ZrAgGe2 (P4/nmm)

This crystal was derived from ZrCuGe2 (P4/nmm) by replacing Cu by Ag.

Method
VASP relaxed the cell in r2SCAN, with PBE PAW potentials (Ge_d, Zr_sv, Ag), a 500 eV cutoff, Gaussian smearing of 0.1 eV. That geometry also served for the hybrid HSE06 (VASP). A copy was also relaxed with PBEsol (Quantum ESPRESSO) and the machine-learned potential PET-OMat-S.

Computing times, on virtual CPUs of a shared Intel Xeon server
Method | k-points | One run
r2SCAN (VASP) | 9×9×4 | not given
r2SCAN (GPAW) | 9×9×4 | 1.8 min on 8 CPUs
PBEsol (Quantum ESPRESSO) | 9×9×4 | not given
MS-B86bl (VASP) | 9×9×4 | not given
SCAN (VASP) | 9×9×4 | not given
HSE06 (VASP) | 8×8×4 | not given
PET-OMat-S | n/a | under 1 s on 1 CPU
One run is the wall time to compute the 8-atom cell from scratch, at fixed geometry with those k-points, plus any analysis of its bands, orbitals and charges, which differs between methods. HSE06 (VASP) takes its exact exchange from every second k-point along each axis.

HSE06 tends to make a metal's bands too wide and its moments too large, so a GGA is often nearer to measurement. The density of states is a broadened average over interpolated bands, and can be 20% or more from the value at the Fermi level itself.

Structure
The crystal is tetragonal (P4/nmm). Its primitive cell in extended XYZ format, in Å:
8
Lattice="3.8633 0 0 0 3.8633 0 0 0 9.6732" pbc="T T T"
Ag 0 0 0
Ag 1.932 1.932 0
Ge 0 0 4.837
Ge 1.932 1.932 4.837
Ge 1.932 0 7.709
Ge 0 1.932 1.964
Zr 1.932 0 2.663
Zr 0 1.932 7.01

Properties
Method | Formation energy (eV/atom) | Volume per atom (Å³) | Bulk modulus (GPa) | Density of states at E_F (states/eV per atom)
r2SCAN | −0.394 | 18.05 | n/a | 0.43
HSE06 | n/a | n/a | n/a | 0.34
PBEsol | −0.470 | 17.53 | n/a | 0.44
PET-OMat-S | −0.383 | 18.38 | 97 | n/a

It has no band gap in r2SCAN, and the states at the Fermi level are mainly Zr d and Ge p. It has none in HSE06 either. With 12×12×5 k-points in place of 9×9×4, r2SCAN gives a density of states at E_F of 0.38 states/eV per atom.

Stability
At 0 K, PET-OMat-S finds no imaginary vibration in a supercell of 32 atoms.